Relaxed structures: MoReS2Te2

Films of MoReS2Te2 with (110) faces were cut to different thicknesses. Each has the bulk's composition, and bare surfaces. Indices refer to the conventional cell of the ordered crystal (Imm2). On the cubic axes of the simpler crystal in which Mo and Re aren't told apart, (110) is of the type {100}. The in-plane lattice was held at the bulk's, and all atoms relaxed.

MoReS2Te2 (Imm2), relaxed in PBEsol (GPAW):
{"group": "Imm2", "cell": {"a": 6.938, "b": 7.219, "c": 10.166}, "sites": [["Mo", "4d", 0, 0.3078, 0.0956], ["Re", "4c", 0.1966, 0.5, 0.9025], ["S", "4c", 0.2325, 0, 0.6277], ["S", "4d", 0, 0.2416, 0.8701], ["Te", "4c", 0.2495, 0, 0.1331], ["Te", "4d", 0, 0.2444, 0.3712]]}

The (110) surface of MoReS2Te2 (Imm2), 5.0 Å film, relaxed in PBEsol (GPAW):
12
Lattice="7.1344 -0.0003 0 -0.1083 7.1335 0 0 0 15.6761" pbc="T T F"
Te 0.038 5.125 5.973
Te 0.044 2.244 6.059
S 3.686 1.863 6.539
S 3.661 5.554 6.517
Mo 2.275 3.698 6.885
Re 5.025 3.716 6.889
Re 3.665 2.335 8.787
Mo 3.642 5.085 8.791
S 5.498 3.702 9.137
S 1.807 3.671 9.159
Te 5.169 0.204 9.617
Te 2.289 0.166 9.703

The (110) surface of MoReS2Te2 (Imm2), 10.0 Å film, relaxed in PBEsol (GPAW):
24
Lattice="7.1344 -0.0003 0 -0.1083 7.1335 0 0 0 20.6785" pbc="T T F"
Te 0.014 4.859 5.76
S 3.635 5.527 6.452
S 3.665 1.898 6.601
Te -0.004 2.008 6.649
Mo 2.241 3.703 6.986
Re 5.025 3.725 6.972
Mo 3.648 5.148 8.817
Re 3.682 2.368 8.901
Te 1.995 0.206 9.064
Te 5.467 0.276 9.063
S 1.812 3.755 9.237
S 5.525 3.79 9.188
S 0.203 2.122 11.442
S 0.116 5.542 11.491
Te 3.755 1.993 11.615
Te 3.629 5.654 11.615
Re 1.619 0.273 11.778
Mo 5.973 0.265 11.862
Mo 0.262 1.694 13.692
Re 0.173 6.044 13.707
Te 1.923 3.964 14.029
S 2.089 0.297 14.078
S 5.593 0.272 14.227
Te 6.207 3.903 14.919

The (110) surface of MoReS2Te2 (Imm2), 15.0 Å film, relaxed in PBEsol (GPAW):
36
Lattice="7.1344 -0.0003 0 -0.1083 7.1335 0 0 0 25.6809" pbc="T T F"
Te 0.037 4.866 5.711
S 3.651 5.531 6.403
S 3.68 1.902 6.582
Te 0.01 2.006 6.608
Mo 2.259 3.71 6.949
Re 5.043 3.732 6.924
Mo 3.677 5.173 8.766
Re 3.708 2.393 8.876
Te 5.511 0.307 9.049
Te 2.027 0.233 9.127
S 5.552 3.817 9.14
S 1.838 3.782 9.201
S 0.265 2.135 11.521
S 0.175 5.549 11.539
Te 3.687 5.672 11.549
Te 3.793 2.024 11.592
Re 1.646 0.28 11.863
Mo 6.022 0.273 11.86
Mo 0.267 1.673 13.821
Re 0.193 6.048 13.818
S 2.145 0.306 14.142
Te 1.967 3.926 14.132
Te 5.617 3.875 14.088
S 5.561 0.268 14.16
S 3.85 2.089 16.541
S 3.829 5.804 16.48
Te 0.225 2.183 16.631
Te 0.246 5.668 16.554
Re 5.247 3.955 16.804
Mo 2.466 3.944 16.915
Mo 3.907 5.383 18.732
Re 3.928 2.6 18.757
Te 5.685 0.525 19.073
S 5.737 3.99 19.099
S 2.107 3.964 19.278
Te 2.826 0.454 19.97
